AgHg2InTe4 (I-42m)

AgHg2InTe4 was modelled from AgCd2InTe4 (I-42m) by replacing Cd by Hg.

Method
PBEsol: plane-wave DFT (GPAW), gave the structure
PET-OMAD-S: machine-learned potential, relaxed for itself

Computing times, on virtual CPUs of a shared server
Method | k-points | One run
PBEsol (GPAW) | 6×6×6 | 2.6 min on 6 CPUs
rSCAN (VASP) | 6×6×6 | not given
PET-OMAD-S | n/a | under 1 s on 1 CPU
One run is the wall time to compute the 8-atom cell from scratch, at fixed geometry with those k-points, plus any analysis of its bands, orbitals and charges, which differs between methods.

Structure
The crystal is tetragonal (I-42m). Its primitive cell in extended XYZ format, in Å:
8
Lattice="0 6.4409 -4.5702 0 6.4409 4.5702 4.5702 -6.4409 0" pbc="T T T"
Ag 0 0 0
Hg 2.285 3.22 -2.285
Hg 2.285 3.22 2.285
In 0 6.441 0
Te 2.244 -1.569 0
Te 0 8.01 -2.326
Te 2.326 4.872 0
Te 0 8.01 2.326

In has 4 Te at 2.81 Å; Ag has 4 Te at 2.74 Å; Hg has 4 Te at 2.82 Å.

Properties
Property | Method and value
Formation energy (eV/atom) | PBEsol gives −0.199, PET-OMAD-S gives −0.172
Volume per atom (Å³) | PBEsol gives 33.63, PET-OMAD-S gives 33.90
Bulk modulus (GPa) | PET-OMAD-S gives 41
Highest TO phonon at Γ (cm⁻¹) | PBEsol gives 162, PET-OMAD-S gives 160

It has no band gap in PBEsol. Local-orbital PBE in the program CP2K disagrees on the volume per atom, giving 36.50 Å³.

Stability
At 0 K, PBEsol finds no imaginary vibration at the zone centre.